CdSnO3 (Pca21)

The starting structure is that of In2O3 (Pbcn), with In replaced by equal parts of Cd and Sn in one ordered arrangement.

VASP relaxed the cell in PBEsol, with PBE PAW potentials (O, Cd, Sn_d), a 520 eV cutoff, Gaussian smearing of 0.1 eV. A copy was also relaxed with the machine-learned potential MACE-MPA-0.

Computing times, on virtual CPUs of a shared server
Method | k-points | One run
PBEsol (VASP) | 6×4×6 | 3 min on 12 CPUs
MACE-MPA-0 | n/a | under 1 s on 1 CPU
One run is the wall time to compute the 20-atom cell from scratch, at fixed geometry with those k-points, plus any analysis of its bands, orbitals and charges, which differs between methods.

The crystal is orthorhombic (Pca21). Its primitive cell in extended XYZ format, in Å:
20
Lattice="5.4097 0 0 0 8.3689 0 0 0 5.4999" pbc="T T T"
O 0.842 7.761 3.346
O 4.568 0.608 0.596
O 4.715 3.09 2.223
O 0.694 5.279 4.973
O 2.01 5.279 2.223
O 3.399 3.09 4.973
O 3.546 0.608 3.346
O 1.863 7.761 0.596
O 3.802 6.423 4.144
O 1.608 1.946 1.394
O 4.313 6.423 1.394
O 1.097 1.946 4.144
Cd 5.326 5.119 2.866
Cd 0.084 3.249 0.116
Cd 2.621 3.249 2.866
Cd 2.789 5.119 0.116
Sn 0.027 1.19 2.545
Sn 5.383 7.179 5.295
Sn 2.731 7.179 2.545
Sn 2.678 1.19 5.295

Cd has 5 O at 2.20 to 2.38 Å; Sn has 6 O at 2.06 to 2.21 Å.

Property | Method and value
Formation energy (eV/atom) | PBEsol gives −1.433, MACE-MPA-0 gives −1.491
Volume per atom (Å³) | PBEsol gives 12.45, MACE-MPA-0 gives 12.87
Bulk modulus (GPa) | MACE-MPA-0 gives 141

It has no band gap in PBEsol.

A sample of this composition has been made, with a cell that fits Pnma (quoted by Lebedev, 2009).

At 0 K, MACE-MPA-0 finds no imaginary vibration in a supercell of 80 atoms.